Crystal record: Pb4GeSe2Te3 (I4mm)

Pb4GeSe2Te3 was derived from Pb4SnSe2Te3 (I4mm; itself made from PbTe by substitution) by replacing Sn by Ge.

Method
The DFT code relaxed the cell in HSE06, with the DFT code's soft PAW datasets, plane waves to 420 eV, Gaussian smearing of 0.02 eV. A copy was also relaxed with r2SCAN and the machine-learned potential PET-OMat-S.

Computing times, on virtual CPUs of a shared AMD EPYC server
Method | k-points | One run
HSE06 | 6×6×6 | 2.7 min on 12 CPUs
r2SCAN | 6×6×6 | 1.7 min on 1 CPU
r2SCAN+rVV10 | 6×6×6 | 49 s on 2 CPUs
PET-OMat-S | n/a | under 1 s on 1 CPU
One run is the wall time to compute the 10-atom cell from scratch, at fixed geometry with those k-points, plus any analysis of its bands, orbitals and charges, which differs between methods.

A machine-learned potential finds that this structure, once disturbed, distorts and gains at least 7 meV per atom. Spin-orbit coupling is left out of the properties listed below, though the crystal holds Pb and Te.

Structure
The crystal is tetragonal (I4mm). Its primitive cell in POSCAR format:
Pb4GeSe2Te3
1.0
0 -4.4378 0
-4.4378 0 0
2.2189 -2.2189 -16.0443
Se Ge Te Pb
2 1 3 4
Direct
0.604 0.396 0.792
0.4014 0.5986 0.1971
0.2969 0.7031 0.4062
0.0046 0.9954 0.9908
0.2106 0.7894 0.5788
0.8009 0.1991 0.3982
0.0994 0.9006 0.8011
0.6947 0.3053 0.6106
0.8961 0.1039 0.2078
0.4913 0.5087 0.0173

Properties
Band gap (eV): HSE06 gives 1.08, r2SCAN gives 0.99
Formation energy (eV/atom): HSE06 gives −0.397, r2SCAN gives −0.437, PET-OMat-S gives −0.374
Volume per atom (Å³): HSE06 gives 31.60, r2SCAN gives 31.85, PET-OMat-S gives 32.27
Harmonic-mean hole mass (m_e): r2SCAN gives 0.25

In HSE06 the gap is nearly direct. PBEsol in a DFT program disagrees on the band gap, giving 0.49 eV. The tight-binding model GFN1-xTB has no result, as it failed a test of convergence.

Stability
The polar vibrations of monochalcogenides of Ge, Sn or Pb are sensitive to the pseudopotential, the basis and, with a narrow gap or none, the k-mesh. Under one functional, two programs can differ on them by tens of cm⁻¹, and even on whether the cell is stable, so a difference between methods needn't come from the functional. At 0 K, PBEsol in a DFT program finds it unstable, with imaginary vibration at the zone centre (down to 82i cm⁻¹).